Cubic H8As2ClF from first principles

This crystal was derived from H4NF (P-43m) by replacing 50% of the F by Cl in an ordered pattern, then replacing N by As.

We optimised the atoms and lattice with plane-wave HSE06 in VASP, keeping the symmetry. We then ran RPA@r2SCAN (VASP) on the result. For comparison we relaxed it with r2SCAN (VASP) and the machine-learned potential PET-MAD-S 1.6+D3(BJ).

Computing times, on virtual CPUs of a shared AMD EPYC server
Method | k-points | One run
HSE06 (VASP) | 4×4×4 | not given
r2SCAN (VASP) | 6×6×6 | not given
r2SCAN+D3(BJ) (GPAW) | 6×6×6 | 3 min on 2 CPUs
DSH (VASP) | 3×3×3 | not given
RPA@r2SCAN (VASP) | n/a | not given
HSE06+BSE (VASP) | 7×7×7 | not given
PET-MAD-S 1.6+D3(BJ) | n/a | under 1 s on 1 CPU
One run is the wall time to compute the 12-atom cell from scratch, at fixed geometry with those k-points, plus any analysis of its bands, orbitals and charges, which differs between methods. One run of DSH (VASP) leaves out the run for its permittivity. Semilocal runs correct the energies, forces and stresses of HSE06 (VASP) for a coarse k-mesh, and a single run's time leaves them out. The time of a method with +BSE in its name includes its semilocal bands and screening, but not the run whose gap it borrows. The RPA's time for a cell covers about twenty starts of its program, on the primitive cell and several k-meshes, which count as one run.

A machine-learned potential finds that this structure, once disturbed, distorts and gains at least 118 meV per atom. The RPA's numerical error is about 5 meV per atom in a crystal with a clear gap and 15 in one without, or at times three times that, so it doesn't resolve smaller differences.

The crystal is cubic, F-43m (No. 216), with a = 8.304 Å. Its sites are H 16e (0.104, 0.104, 0.896), 16e (0.105, 0.105, 0.395); As 4a (0, 0, 0), 4b (0, 0, 1/2); Cl 4d (1/4, 1/4, 3/4); F 4c (1/4, 1/4, 1/4). As has 4 H at 1.50 to 1.52 Å.

At 0 K, PBEsol in the program VASP finds it unstable, with imaginary vibration at the zone centre (down to 132i cm⁻¹).

Band gap (eV): HSE06 gives 6.18, r2SCAN gives 5.29
Formation energy (eV/atom): HSE06 gives −0.184, r2SCAN gives −0.202, RPA@r2SCAN gives −0.148, PET-MAD-S 1.6+D3(BJ) gives −0.185
Volume per atom (Å³): HSE06 gives 11.93, r2SCAN gives 11.59, PET-MAD-S 1.6+D3(BJ) gives 11.53
Highest TO phonon at Γ (cm⁻¹): PET-MAD-S 1.6+D3(BJ) gives 2233

In HSE06 the conduction edge is mainly As s and H s. Excitons were added by the Bethe-Salpeter equation (HSE06+BSE, in VASP), on PBEsol bands moved rigidly to the gap of HSE06. In tests, such excitons' binding energies lay up to 35% above those of published calculations. The ions are held still. In a polar crystal their screening weakens the real binding, at times severalfold if it is well under 1 eV. The equation's k-mesh and limited bands can put its refractive index 5% off, or 10% near the absorption edge. HSE06's gap is often 1 to 3 eV too narrow in a wide-gap crystal, and about 1 eV in a thin film, which puts the excitons too low by as much, and an index up to 15% too high. In HSE06+BSE, the lowest direct exciton's binding energy is 0.85 eV, the lowest bright exciton's energy is 5.33 eV and the mean refractive index at 589 nm is 1.95. The binding energy counts from the smallest direct gap, and that exciton is bright.